Relaxed structures: Nb3WC4

Films of Nb3WC4 with (11-20) faces were cut to different thicknesses. Each has the bulk's composition, and bare surfaces. Indices refer to the conventional cell of the ordered crystal (R-3m). On the cubic axes of the simpler crystal in which Nb and W aren't told apart, (11-20) is of the type {110}. The in-plane lattice was held at the bulk's, and all atoms relaxed.

Nb3WC4 (R-3m), relaxed in r2SCAN:
{"group": "R-3m", "cell": {"a": 3.148, "c": 30.809}, "sites": [["C", "6c", 0, 0, 0.1242], ["C", "6c", 0, 0, 0.3729], ["Nb", "3b", 0, 0, 0.5], ["Nb", "6c", 0, 0, 0.2507], ["W", "3a", 0, 0, 0]]}

Nb3WC4 (R-3m), relaxed in PBEsol:
{"group": "R-3m", "cell": {"a": 3.128, "c": 30.605}, "sites": [["C", "6c", 0, 0, 0.1243], ["C", "6c", 0, 0, 0.3731], ["Nb", "3b", 0, 0, 0.5], ["Nb", "6c", 0, 0, 0.2507], ["W", "3a", 0, 0, 0]]}

The (11-20) surface of Nb3WC4 (R-3m), 4.7 Å film, relaxed in r2SCAN:
24
Lattice="10.4292 0.0005 0 -0.9503 5.3684 0 0 0 16.1277" pbc="T T F"
C 9.091 0.76 6.471
C 6.187 2.033 6.494
C 3.292 3.336 6.494
C 0.388 4.609 6.471
Nb 5.215 0 6.644
Nb 2.345 1.303 6.64
Nb 7.134 4.065 6.64
W -0.475 2.684 6.765
W 0 0 8.064
C 3.79 0.653 8.064
Nb 7.56 1.379 8.064
C 0.958 1.967 8.064
Nb 4.739 2.684 8.064
C 8.521 3.402 8.064
Nb 1.919 3.99 8.064
C 5.688 4.716 8.064
W -0.475 2.684 9.363
Nb 5.215 0 9.484
Nb 2.345 1.303 9.488
Nb 7.134 4.065 9.488
C 6.187 2.033 9.634
C 3.292 3.336 9.634
C 9.091 0.76 9.657
C 0.388 4.609 9.657

The (11-20) surface of Nb3WC4 (R-3m), 4.7 Å film, relaxed in PBEsol:
24
Lattice="10.3602 0 0 -0.9442 5.3343 0 0 0 16.1277" pbc="T T F"
C 9.025 0.745 6.474
C 6.143 2.016 6.497
C 3.273 3.318 6.497
C 0.391 4.59 6.474
Nb 5.18 0 6.649
Nb 2.328 1.299 6.644
Nb 7.088 4.036 6.644
W -0.472 2.667 6.758
W 0 0 8.064
C 3.762 0.652 8.064
Nb 7.514 1.365 8.064
C 0.948 1.96 8.064
Nb 4.708 2.667 8.064
C 8.468 3.375 8.064
Nb 1.902 3.969 8.064
C 5.654 4.682 8.064
W -0.472 2.667 9.37
Nb 5.18 0 9.479
Nb 2.328 1.299 9.483
Nb 7.088 4.036 9.483
C 6.143 2.016 9.631
C 3.273 3.318 9.631
C 9.025 0.745 9.654
C 0.391 4.59 9.654

The (11-20) surface of Nb3WC4 (R-3m), 6.3 Å film, relaxed in r2SCAN:
32
Lattice="10.4292 0.0005 0 -0.9503 5.3684 0 0 0 17.6915" pbc="T T F"
C 9.071 0.772 6.473
C 6.179 2.032 6.497
C 3.3 3.337 6.497
C 0.408 4.597 6.473
Nb 5.215 0 6.64
Nb 2.33 1.336 6.658
Nb 7.149 4.033 6.658
W -0.475 2.684 6.826
W 0 0 7.844
C 3.784 0.661 7.992
Nb 7.577 1.342 7.96
Nb 4.739 2.684 7.951
Nb 1.902 4.027 7.96
C 5.695 4.708 7.992
C 0.923 1.975 8.065
C 8.555 3.394 8.065
C 9.031 0.71 9.627
C 0.448 4.659 9.627
Nb 5.215 0 9.741
Nb 2.378 1.343 9.732
C 6.17 2.024 9.7
C 3.309 3.345 9.7
Nb 7.101 4.026 9.732
W -0.475 2.684 9.848
W 0 0 10.865
Nb 7.624 1.349 11.034
Nb 1.855 4.02 11.034
Nb 4.739 2.684 11.051
C 3.775 0.653 11.194
C 0.883 1.913 11.219
C 8.596 3.456 11.219
C 5.704 4.716 11.194

The (11-20) surface of Nb3WC4 (R-3m), 6.3 Å film, relaxed in PBEsol:
32
Lattice="10.3602 0 0 -0.9442 5.3343 0 0 0 17.6915" pbc="T T F"
C 9.011 0.761 6.479
C 6.135 2.017 6.501
C 3.281 3.318 6.501
C 0.405 4.574 6.479
Nb 5.18 0 6.65
Nb 2.311 1.321 6.669
Nb 7.105 4.014 6.669
W -0.472 2.667 6.826
W 0 0 7.894
C 3.76 0.657 8.013
Nb 7.525 1.336 7.98
Nb 4.708 2.667 7.976
Nb 1.891 3.998 7.98
C 5.656 4.677 8.013
C 0.922 1.968 8.081
C 8.494 3.367 8.081
C 8.966 0.7 9.61
C 0.45 4.635 9.61
Nb 5.18 0 9.716
Nb 2.363 1.331 9.711
C 6.128 2.01 9.678
C 3.288 3.324 9.678
Nb 7.053 4.003 9.711
W -0.472 2.667 9.797
W 0 0 10.866
Nb 7.577 1.347 11.023
Nb 4.708 2.667 11.041
Nb 1.839 3.988 11.023
C 3.753 0.651 11.19
C 0.877 1.907 11.213
C 8.539 3.428 11.213
C 5.663 4.684 11.19

The (11-20) surface of Nb3WC4 (R-3m), 7.8 Å film, relaxed in r2SCAN:
40
Lattice="10.4292 0.0005 0 -0.9503 5.3684 0 0 0 19.2554" pbc="T T F"
C 9.071 0.77 6.419
C 0.408 4.599 6.419
C 6.172 2.014 6.481
C 3.307 3.355 6.481
Nb 5.215 0 6.642
Nb 2.318 1.285 6.644
Nb 7.161 4.084 6.644
W -0.475 2.684 6.771
W 0 0 7.821
Nb 7.572 1.373 7.943
Nb 4.739 2.684 7.936
Nb 1.907 3.996 7.943
C 3.778 0.657 8.023
C 5.701 4.712 8.023
C 0.908 1.979 8.059
C 8.571 3.39 8.059
Nb 5.215 0 9.628
C 9.1 0.681 9.628
Nb 2.349 1.28 9.628
C 6.182 2.035 9.628
W -0.475 2.684 9.628
C 3.297 3.333 9.628
Nb 7.13 4.089 9.628
C 0.378 4.688 9.628
C 3.778 0.657 11.232
C 0.908 1.979 11.196
C 8.571 3.39 11.196
C 5.701 4.712 11.232
Nb 7.572 1.373 11.313
Nb 4.739 2.684 11.319
Nb 1.907 3.996 11.313
W 0 0 11.434
W -0.475 2.684 12.485
Nb 5.215 0 12.613
Nb 2.318 1.285 12.612
Nb 7.161 4.084 12.612
C 9.071 0.77 12.837
C 6.172 2.014 12.774
C 3.307 3.355 12.774
C 0.408 4.599 12.837

The (11-20) surface of Nb3WC4 (R-3m), 7.8 Å film, relaxed in PBEsol:
40
Lattice="10.3602 0 0 -0.9442 5.3343 0 0 0 19.2554" pbc="T T F"
C 9.007 0.761 6.429
C 0.409 4.573 6.429
C 6.132 2.002 6.488
C 3.284 3.332 6.488
Nb 5.18 0 6.659
Nb 2.306 1.295 6.66
Nb 7.11 4.039 6.66
W -0.472 2.667 6.776
W 0 0 7.857
C 3.754 0.656 8.038
Nb 7.53 1.356 7.973
Nb 4.708 2.667 7.968
Nb 1.886 3.979 7.973
C 5.662 4.679 8.038
C 0.907 1.969 8.075
C 8.509 3.365 8.075
Nb 5.18 0 9.628
C 9.041 0.669 9.628
Nb 2.339 1.284 9.628
C 6.138 2.018 9.628
W -0.472 2.667 9.628
C 3.278 3.316 9.628
Nb 7.077 4.05 9.628
C 0.375 4.665 9.628
C 3.754 0.656 11.217
C 0.907 1.969 11.18
C 8.509 3.365 11.18
C 5.662 4.679 11.217
Nb 7.53 1.356 11.283
Nb 4.708 2.667 11.287
Nb 1.886 3.979 11.283
W 0 0 11.398
W -0.472 2.667 12.48
Nb 5.18 0 12.596
Nb 2.306 1.295 12.595
Nb 7.11 4.039 12.595
C 9.007 0.761 12.826
C 6.132 2.002 12.767
C 3.284 3.332 12.767
C 0.409 4.573 12.826
